Hexagonal Ta4AuC2Bi from first principles

This crystal was built from Ta4AuC2As (P-6m2) by replacing As by Bi.

VASP relaxed the cell in r2SCAN, with PBE PAW potentials (C, Ta_pv, Au, Bi_d), a 520 eV cutoff, Gaussian smearing of 0.1 eV. A copy was also relaxed with PBEsol (GPAW) and the machine-learned potential PET-MAD-S 1.6.

Computing times, on virtual CPUs of a shared AMD EPYC server
Method | k-points | One run
r2SCAN (VASP) | 12×12×3 | not given
r2SCAN (GPAW) | 12×12×3 | 3 min on 8 CPUs
PBEsol (GPAW) | 12×12×3 | 3.6 min on 2 CPUs
MS-PBEl (VASP) | 12×12×3 | not given
PET-MAD-S 1.6 | n/a | under 1 s on 1 CPU
One run is the wall time to compute the 8-atom cell from scratch, at fixed geometry with those k-points, plus any analysis of its bands, orbitals and charges, which differs between methods.

A machine-learned potential finds that this structure, once disturbed, distorts and gains at least 22 meV per atom. The formation energy's elemental references include diamond-cubic C. The density of states is a broadened average over interpolated bands, and can be 20% or more from the value at the Fermi level itself.

Method | Formation energy (eV/atom) | Volume per atom (Å³) | Density of states at E_F (states/eV per atom)
r2SCAN | −0.298 | 15.71 | 0.31
PBEsol | −0.320 | 15.37 | 0.40
PET-MAD-S 1.6 | −0.318 | 15.66 | n/a

It has no band gap in r2SCAN, and the states at the Fermi level are mainly Ta d.

At 0 K, PET-MAD-S 1.6 finds almost no stiffness against one strain.

The crystal is hexagonal (P-6m2). Its primitive cell in fractional coordinates:
a, b, c = 3.301, 3.301, 13.313 Å; α, β, γ = 90°, 90°, 120°
C 0.6667 0.3333 0.2455
C 0.6667 0.3333 0.7545
Bi 0.3333 0.6667 0.5
Ta 0 0 0.3278
Ta 0 0 0.6722
Ta 0.3333 0.6667 0.1627
Ta 0.3333 0.6667 0.8373
Au 0 0 0